Relaxed structures: ZnTiO3

In ZnTiO3, one Ti atom in 8 was replaced by Al or Sc. All runs used one cell of 40 atoms, in which the atoms and the lattice relaxed.

Al substituting for Ti in ZnTiO3 (Pna21), 1 in 8, spin-polarized, relaxed in PBE:
40
Lattice="-5.2974 5.0879 0.0185 5.2822 5.0716 -0.0152 0.0316 -5.0822 -7.6186" pbc="T T T"
Ti 0.044 -2.527 -7.523
Ti -2.575 -0.007 -7.492
Ti 2.719 -0.015 -7.508
Ti 0.067 2.561 -7.506
O -0.736 0.859 -7.225
O 4.519 0.875 -7.218
O -3.399 1.66 -7.211
O 1.883 1.659 -7.222
O -0.258 -1.917 -5.765
O -2.887 -0.662 -5.791
O 2.411 -0.658 -5.804
O -0.243 3.215 -5.803
Zn 0.175 0.023 -5.481
Zn -2.534 2.477 -5.491
Zn 2.837 2.468 -5.522
Zn 0.163 5.167 -5.5
O -1.25 1.067 -4.454
O 4.059 1.078 -4.412
O -3.92 1.478 -4.415
O 1.401 1.483 -4.437
Al 5.2 2.509 -3.808
Ti -0.046 2.52 -3.68
Ti -2.693 5.083 -3.671
Ti 2.592 5.097 -3.71
O 0.82 -0.916 -3.462
O -1.837 3.419 -3.399
O 3.499 3.442 -3.428
O 0.816 4.176 -3.387
O 0.281 1.851 -1.99
O -2.353 5.74 -1.973
O 2.923 5.74 -2.004
O 0.297 7.009 -2.01
Zn -0.158 -0.125 -1.817
Zn 2.517 2.608 -1.759
Zn -2.925 2.596 -1.748
Zn -0.13 5.09 -1.716
O -1.413 3.559 -0.635
O 3.9 3.595 -0.645
O 1.246 4.027 -0.63
O -4.041 4.057 -0.618
